Trigonal CsGaCdBr6 from first principles

CsGaCdBr6 was derived from CsScCdBr6 (P312) by replacing Sc by Ga.

Our DFT code relaxed the cell in HSE06, with our DFT code's soft PAW datasets, plane waves to 420 eV, Gaussian smearing of 0.02 eV. That geometry also served for LAK (VASP). A copy was also relaxed with r2SCAN (our DFT code) and the machine-learned potential MACE-MPA-0.

Computing times, on virtual CPUs of a shared AMD EPYC server
Method | k-points | One run
HSE06 (our DFT code) | 5×5×4 | 97 s on 4 CPUs
r2SCAN (our DFT code) | 5×5×4 | 92 s on 1 CPU
LAK (VASP) | 5×5×4 | not given
mBEEF (VASP) | 5×5×4 | not given
DD-r2SCANH (VASP) | 3×3×2 | not given
MACE-MPA-0 | n/a | under 1 s on 1 CPU
One run is the wall time to compute the 9-atom cell from scratch, at fixed geometry with those k-points, plus any analysis of its bands, orbitals and charges, which differs between methods. One run of DD-r2SCANH (VASP) leaves out the run for its permittivity.

The formation energy's elemental references include the Br2 molecule.

The crystal is trigonal, P312 (No. 149), with a = 6.959 Å, c = 8.203 Å. Its sites are Ga 1f (2/3, 1/3, 1/2); Br 6l (0.3809, 0.0251, 0.318); Cd 1d (1/3, 2/3, 1/2); Cs 1a (0, 0, 0). Cs has 6 Br at 3.66 Å; Cd has 6 Br at 2.78 Å; Ga has 6 Br at 2.55 Å.

Property | Method and value
Band gap (eV) | HSE06 gives 3.71, r2SCAN gives 3.03, LAK gives 3.24
Formation energy (eV/atom) | HSE06 gives −1.214, r2SCAN gives −1.319, MACE-MPA-0 gives −1.207
Volume per atom (Å³) | HSE06 gives 38.23, r2SCAN gives 37.78, MACE-MPA-0 gives 39.87
Bulk modulus (GPa) | MACE-MPA-0 gives 10
Harmonic-mean electron mass (m_e) | r2SCAN gives 0.767
Shear modulus (GPa) | MACE-MPA-0 gives 4
Debye temperature from elasticity (K) | MACE-MPA-0 gives 99

In HSE06 the gap is nearly direct. The hybrid DD-r2SCANH in the program VASP disagrees on the band gap, giving 5.30 eV. LDA in the program GPAW disagrees on the volume per atom, giving 34.44 Å³.

At 0 K, HSE06 finds no imaginary vibration at the zone centre.